Relaxed structures: Y4HfN5

In Y4HfN5, a fraction x of the N atoms was replaced by C. Every composition used one cell of 10 atoms with 5 of these sites, and the atoms and the lattice relaxed.

Y4HfN5 (I4/m), relaxed in GAM (VASP):
{"group": "I4/m", "cell": {"a": 7.65, "c": 4.845}, "sites": [["Hf", "2b", 0, 0, 0.5], ["N", "2a", 0, 0, 0], ["N", "8h", 0.0943, 0.2832, 0.5], ["Y", "8h", 0.1009, 0.2991, 0]]}

Y4HfCN4 (I4/m), relaxed in PBEsol (VASP):
{"group": "I4/m", "cell": {"a": 7.61, "c": 4.787}, "sites": [["C", "2a", 0, 0, 0], ["Hf", "2b", 0, 0, 0.5], ["N", "8h", 0.0939, 0.2861, 0.5], ["Y", "8h", 0.1015, 0.3004, 0]]}

Y4HfCN4 (I4/m), relaxed in GAM (VASP):
{"group": "I4/m", "cell": {"a": 7.721, "c": 4.849}, "sites": [["C", "2a", 0, 0, 0], ["Hf", "2b", 0, 0, 0.5], ["N", "8h", 0.0937, 0.286, 0.5], ["Y", "8h", 0.1021, 0.2991, 0]]}

Y4HfC3N2 (Cm), relaxed in PBEsol (VASP):
{"group": "Cm", "cell": {"a": 10.885, "b": 4.866, "c": 7.684, "beta": 134.84}, "sites": [["C", "2a", 0.0933, 0.5, 0.3759], ["C", "2a", 0.2826, 0.5, 0.1905], ["C", "2a", 0.4082, 0, 0.627], ["Hf", "2a", 0.4956, 0, 0.9987], ["N", "2a", 0.2167, 0, 0.8104], ["N", "2a", 0.4966, 0.5, 0.9973], ["Y", "2a", 0.0989, 0, 0.3983], ["Y", "2a", 0.2061, 0.5, 0.8017], ["Y", "2a", 0.2899, 0, 0.1885], ["Y", "2a", 0.4089, 0.5, 0.6116]]}

Y4HfC3N2 (Cm), relaxed in GAM (VASP):
{"group": "Cm", "cell": {"a": 11.019, "b": 4.952, "c": 7.77, "beta": 134.83}, "sites": [["C", "2a", 0.093, 0.5, 0.3751], ["C", "2a", 0.2822, 0.5, 0.1897], ["C", "2a", 0.4087, 0, 0.6287], ["Hf", "2a", 0.4964, 0, 0.9996], ["N", "2a", 0.217, 0, 0.8109], ["N", "2a", 0.4966, 0.5, 0.9971], ["Y", "2a", 0.0994, 0, 0.3983], ["Y", "2a", 0.2059, 0.5, 0.8017], ["Y", "2a", 0.2895, 0, 0.1879], ["Y", "2a", 0.4082, 0.5, 0.611]]}

Y4HfC4N (I4/m), relaxed in PBEsol (VASP):
{"group": "I4/m", "cell": {"a": 7.738, "c": 4.921}, "sites": [["C", "8h", 0.0921, 0.2809, 0.5], ["Hf", "2b", 0, 0, 0.5], ["N", "2a", 0, 0, 0], ["Y", "8h", 0.0943, 0.2931, 0]]}

Y4HfC4N (I4/m), relaxed in GAM (VASP):
{"group": "I4/m", "cell": {"a": 7.827, "c": 5.007}, "sites": [["C", "8h", 0.0923, 0.2802, 0.5], ["Hf", "2b", 0, 0, 0.5], ["N", "2a", 0, 0, 0], ["Y", "8h", 0.0943, 0.2929, 0]]}

Y4HfC5 (I4/m), relaxed in r2SCAN (VASP):
{"group": "I4/m", "cell": {"a": 7.897, "c": 4.967}, "sites": [["C", "2a", 0, 0, 0], ["C", "8h", 0.0879, 0.2799, 0.5], ["Hf", "2b", 0, 0, 0.5], ["Y", "8h", 0.1012, 0.2981, 0]]}

Y4HfC5 (I4/m), relaxed in PBEsol (VASP):
{"group": "I4/m", "cell": {"a": 7.816, "c": 4.915}, "sites": [["C", "2a", 0, 0, 0], ["C", "8h", 0.0886, 0.2809, 0.5], ["Hf", "2b", 0, 0, 0.5], ["Y", "8h", 0.1005, 0.2984, 0]]}

Y4HfC5 (I4/m), relaxed in GAM (VASP):
{"group": "I4/m", "cell": {"a": 7.908, "c": 4.988}, "sites": [["C", "2a", 0, 0, 0], ["C", "8h", 0.0885, 0.2808, 0.5], ["Hf", "2b", 0, 0, 0.5], ["Y", "8h", 0.1009, 0.298, 0]]}
